Relaxed structures: IrPtSn4

In IrPtSn4, every Pt atom was replaced by Cu, Rh or Ag. Each began in the structure of IrPtSn4, and the atoms and the lattice relaxed within its symmetry.

IrPtSn4 (P4/mmm), relaxed in MS-B86bl (VASP):
{"group": "P4/mmm", "cell": {"a": 4.524, "c": 6.39}, "sites": [["Ir", "1a", 0, 0, 0], ["Pt", "1d", 0.5, 0.5, 0.5], ["Sn", "4i", 0, 0.5, 0.2462]]}

IrCuSn4 (P4/mmm), relaxed in PBEsol (our DFT code):
{"group": "P4/mmm", "cell": {"a": 4.538, "c": 6.238}, "sites": [["Cu", "1d", 0.5, 0.5, 0.5], ["Ir", "1a", 0, 0, 0], ["Sn", "4i", 0, 0.5, 0.2506]]}

IrCuSn4 (P4/mmm), relaxed in MS-B86bl (VASP):
{"group": "P4/mmm", "cell": {"a": 4.535, "c": 6.293}, "sites": [["Cu", "1d", 0.5, 0.5, 0.5], ["Ir", "1a", 0, 0, 0], ["Sn", "4i", 0, 0.5, 0.2495]]}

IrRhSn4 (P4/mmm), relaxed in MS-B86bl (VASP):
{"group": "P4/mmm", "cell": {"a": 4.484, "c": 6.358}, "sites": [["Ir", "1a", 0, 0, 0], ["Rh", "1d", 0.5, 0.5, 0.5], ["Sn", "4i", 0, 0.5, 0.2502]]}

IrAgSn4 (P4/mmm), unstable to distortion according to a learned potential, relaxed in PBEsol (our DFT code):
{"group": "P4/mmm", "cell": {"a": 4.563, "c": 6.615}, "sites": [["Ag", "1d", 0.5, 0.5, 0.5], ["Ir", "1a", 0, 0, 0], ["Sn", "4i", 0, 0.5, 0.2368]]}

IrAgSn4 (P4/mmm), unstable to distortion according to a learned potential, relaxed in MS-B86bl (VASP):
{"group": "P4/mmm", "cell": {"a": 4.571, "c": 6.649}, "sites": [["Ag", "1d", 0.5, 0.5, 0.5], ["Ir", "1a", 0, 0, 0], ["Sn", "4i", 0, 0.5, 0.2356]]}
